Monoclinic SrGe2Br3Cl3 from first principles

This crystal was modelled from PbGe2Br6 (C2/m) by replacing Pb by Sr, then replacing 50% of the Br by Cl in an ordered pattern.

How was it computed?
Our DFT code relaxed the cell in r2SCAN+rVV10, with our DFT code's soft PAW datasets, plane waves to 500 eV, Gaussian smearing of 0.02 eV. That geometry also served for the hybrid HSE06 (VASP). A copy was also relaxed with rVV10 (our DFT code).

Computing times, on virtual CPUs of a shared AMD EPYC server
Method | k-points | One run
r2SCAN+rVV10 (our DFT code) | 6×4×6 | 1.9 min on 1 CPU
r2SCAN+rVV10 (VASP) | 6×4×6 | not given
rVV10 (our DFT code) | 6×4×6 | 84 s on 1 CPU
r2SCAN (VASP) | 6×4×6 | not given
SCAN+rVV10 (VASP) | 6×4×6 | not given
DD-r2SCANH (VASP) | 4×2×4 | not given
HSE06 (VASP) | 4×2×4 | not given
One run is the wall time to compute the 9-atom cell from scratch, at fixed geometry with those k-points, plus any analysis of its bands, orbitals and charges, which differs between methods. One run of DD-r2SCANH (VASP) leaves out the run for its permittivity. Semilocal runs correct the energies, forces and stresses of HSE06 (VASP) for a coarse k-mesh, and a single run's time leaves them out.

A machine-learned potential finds that this structure, once disturbed, distorts and gains at least 8 meV per atom. The formation energy's elemental references include the Br2 molecule. The HSE06 k-mesh is coarse, which can put its gap about 0.05 eV off.

Where are the atoms?
The crystal is monoclinic (Cm). Its primitive cell in POSCAR format:
SrGe2Br3Cl3
1.0
0 4.138 0
-1.2573 0 7.3241
8.4783 -2.069 0.7338
Ge Br Cl Sr
2 3 3 1
Direct
0.3323 0.6438 0.6645
0.6724 0.3118 0.3447
0.1574 0.0639 0.3148
0.8514 0.3756 0.7027
0.4918 0.7854 0.9836
0.8149 0.8652 0.6297
0.1809 0.5623 0.3618
0.5272 0.3226 0.0544
0.9719 0.0694 0.9438

What is known of its stability?
At 0 K, r2SCAN+rVV10 finds it unstable, with imaginary vibration at the zone centre (down to 85i cm⁻¹).

What does the calculation predict?
Method | Band gap (eV) | Formation energy (eV/atom) | Volume per atom (Å³) | Harmonic-mean hole mass (m_e)
r2SCAN+rVV10 | 2.78 | −1.437 | 28.97 | 1.25
HSE06 | 3.41 | n/a | n/a | 1.21
rVV10 | 2.43 | −1.466 | 29.60 | 1.24

In r2SCAN+rVV10 the gap is indirect; the valence edge is mainly Br p, Cl p and Ge s; the conduction edge is mainly Ge p.